Crystal record: Fe2PdPtNi4 (Pmm2)

Fe2PdPtNi4 was built from Fe2CoPtNi4 (Pmm2; itself made from Ni3Fe by substitution) by replacing Co by Pd.

Method
Structure relaxed by PBEsol in the program VASP. Relaxed separately: the machine-learned potential PET-OMat-S.

Computing times, on virtual CPUs of a shared Intel Xeon server
Method | k-points | One run
PBEsol (VASP) | 10×11×5 | 3.2 min on 6 CPUs
PET-OMat-S | n/a | under 1 s on 1 CPU
One run is the wall time to compute the 8-atom cell from scratch, at fixed geometry with those k-points, plus any analysis of its bands, orbitals and charges, which differs between methods.

The density of states is a broadened average over interpolated bands, and can be 20% or more from the value at the Fermi level itself. The spins were started parallel, and another order may lie lower.

Properties
Property | PBEsol | PET-OMat-S
Formation energy (eV/atom) | −0.091 | −0.108
Spin moment per atom (μB) | 1.17 | n/a
Volume per atom (Å³) | 11.87 | 12.34
Bulk modulus (GPa) | n/a | 129
Density of states at E_F (states/eV per atom) | 0.82 | n/a

It has no band gap in PBEsol, and the states at the Fermi level are mainly Ni d and Fe d. The force field EAM disagrees on the bulk modulus, giving 168 GPa.

Stability
At 0 K, PET-OMat-S finds no imaginary vibration in a supercell of 32 atoms.

Structure
The crystal is orthorhombic (Pmm2). Its primitive cell in fractional coordinates:
a, b, c = 3.638, 3.61, 7.231 Å; α, β, γ = 90°, 90°, 90°
Fe 0 0 0.0106
Fe 0 0 0.4896
Pd 0 0.5 0.7618
Ni 0 0.5 0.2398
Ni 0.5 0.5 0.0086
Ni 0.5 0 0.2394
Ni 0.5 0 0.7598
Pt 0.5 0.5 0.4904